Relaxed structures: Ag5Al2

In Ag5Al2 at 2.5 GPa, every Ag atom was replaced by Cu or Hg. Each began in the structure of Ag5Al2, and the atoms and the lattice relaxed at 2.5 GPa within its symmetry.

Ag5Al2 (I4/mmm), at 2.5 GPa, relaxed in r2SCAN (VASP):
{"group": "I4/mmm", "cell": {"a": 3.154, "c": 22.733}, "sites": [["Ag", "2a", 0, 0, 0], ["Ag", "4e", 0, 0, 0.2894], ["Ag", "4e", 0, 0, 0.4226], ["Al", "4e", 0, 0, 0.1436]]}

Ag5Al2 (I4/mmm), at 2.5 GPa, relaxed in PBEsol (VASP):
{"group": "I4/mmm", "cell": {"a": 3.159, "c": 22.14}, "sites": [["Ag", "2a", 0, 0, 0], ["Ag", "4e", 0, 0, 0.2892], ["Ag", "4e", 0, 0, 0.4233], ["Al", "4e", 0, 0, 0.1431]]}

Ag5Al2 (I4/mmm), at 2.5 GPa, relaxed in PBEsol+SOC (our DFT code):
{"group": "I4/mmm", "cell": {"a": 3.16, "c": 22.132}, "sites": [["Ag", "2a", 0, 0, 0], ["Ag", "4e", 0, 0, 0.2893], ["Ag", "4e", 0, 0, 0.4232], ["Al", "4e", 0, 0, 0.1431]]}

Cu5Al2 (I4/mmm), at 2.5 GPa, relaxed in r2SCAN (VASP):
{"group": "I4/mmm", "cell": {"a": 2.968, "c": 19.094}, "sites": [["Al", "4e", 0, 0, 0.1421], ["Cu", "2a", 0, 0, 0], ["Cu", "4e", 0, 0, 0.2853], ["Cu", "4e", 0, 0, 0.4302]]}

Cu5Al2 (I4/mmm), at 2.5 GPa, relaxed in PBEsol (VASP):
{"group": "I4/mmm", "cell": {"a": 2.978, "c": 18.88}, "sites": [["Al", "4e", 0, 0, 0.142], ["Cu", "2a", 0, 0, 0], ["Cu", "4e", 0, 0, 0.2851], ["Cu", "4e", 0, 0, 0.4305]]}

Hg5Al2 (I4/mmm), at 2.5 GPa, relaxed in r2SCAN (VASP):
{"group": "I4/mmm", "cell": {"a": 3.129, "c": 30.046}, "sites": [["Al", "4e", 0, 0, 0.1453], ["Hg", "2a", 0, 0, 0], ["Hg", "4e", 0, 0, 0.2893], ["Hg", "4e", 0, 0, 0.4204]]}

Hg5Al2 (I4/mmm), at 2.5 GPa, relaxed in PBEsol (VASP):
{"group": "I4/mmm", "cell": {"a": 3.104, "c": 29.446}, "sites": [["Al", "4e", 0, 0, 0.1447], ["Hg", "2a", 0, 0, 0], ["Hg", "4e", 0, 0, 0.2889], ["Hg", "4e", 0, 0, 0.4219]]}

Hg5Al2 (I4/mmm), at 2.5 GPa, relaxed in PBEsol+SOC (our DFT code):
{"group": "I4/mmm", "cell": {"a": 3.075, "c": 29.237}, "sites": [["Al", "4e", 0, 0, 0.1445], ["Hg", "2a", 0, 0, 0], ["Hg", "4e", 0, 0, 0.289], ["Hg", "4e", 0, 0, 0.4221]]}
